Relaxed structures: MgCl2

In MgCl2, every Mg atom was replaced by Zn or Cd. Each began in the structure of MgCl2, and the atoms and the lattice relaxed within its symmetry.

MgCl2 (R-3m), relaxed in PBE+D3(BJ) (VASP):
{"group": "R-3m", "cell": {"a": 3.615, "c": 17.531}, "sites": [["Cl", "6c", 0, 0, 0.2549], ["Mg", "3a", 0, 0, 0]]}

MgCl2 (R-3m), relaxed in LDA (our DFT code):
{"group": "R-3m", "cell": {"a": 3.567, "c": 17.1}, "sites": [["Cl", "6c", 0, 0, 0.2538], ["Mg", "3a", 0, 0, 0]]}

MgCl2 (R-3m), relaxed in r2SCAN+D3(BJ)-ATM (our DFT code):
{"group": "R-3m", "cell": {"a": 3.625, "c": 17.619}, "sites": [["Cl", "6c", 0, 0, 0.2558], ["Mg", "3a", 0, 0, 0]]}

MgCl2 (R-3m), relaxed in optB88-vdW (SIESTA):
{"group": "R-3m", "cell": {"a": 3.663, "c": 17.402}, "sites": [["Cl", "6c", 0, 0, 0.2534], ["Mg", "3a", 0, 0, 0]]}

ZnCl2 (R-3m), relaxed in LDA (our DFT code):
{"group": "R-3m", "cell": {"a": 3.477, "c": 17.04}, "sites": [["Cl", "6c", 0, 0, 0.2544], ["Zn", "3a", 0, 0, 0]]}

ZnCl2 (R-3m), relaxed in r2SCAN+D3(BJ)-ATM (our DFT code):
{"group": "R-3m", "cell": {"a": 3.541, "c": 17.598}, "sites": [["Cl", "6c", 0, 0, 0.256], ["Zn", "3a", 0, 0, 0]]}

ZnCl2 (R-3m), relaxed in optB88-vdW (SIESTA):
{"group": "R-3m", "cell": {"a": 3.587, "c": 17.328}, "sites": [["Cl", "6c", 0, 0, 0.2531], ["Zn", "3a", 0, 0, 0]]}

CdCl2 (R-3m), relaxed in LDA (our DFT code):
{"group": "R-3m", "cell": {"a": 3.767, "c": 17.013}, "sites": [["Cd", "3a", 0, 0, 0], ["Cl", "6c", 0, 0, 0.2501]]}

CdCl2 (R-3m), relaxed in r2SCAN+D3(BJ)-ATM (our DFT code):
{"group": "R-3m", "cell": {"a": 3.844, "c": 17.61}, "sites": [["Cd", "3a", 0, 0, 0], ["Cl", "6c", 0, 0, 0.252]]}

CdCl2 (R-3m), relaxed in optB88-vdW (SIESTA):
{"group": "R-3m", "cell": {"a": 3.879, "c": 17.311}, "sites": [["Cd", "3a", 0, 0, 0], ["Cl", "6c", 0, 0, 0.2488]]}
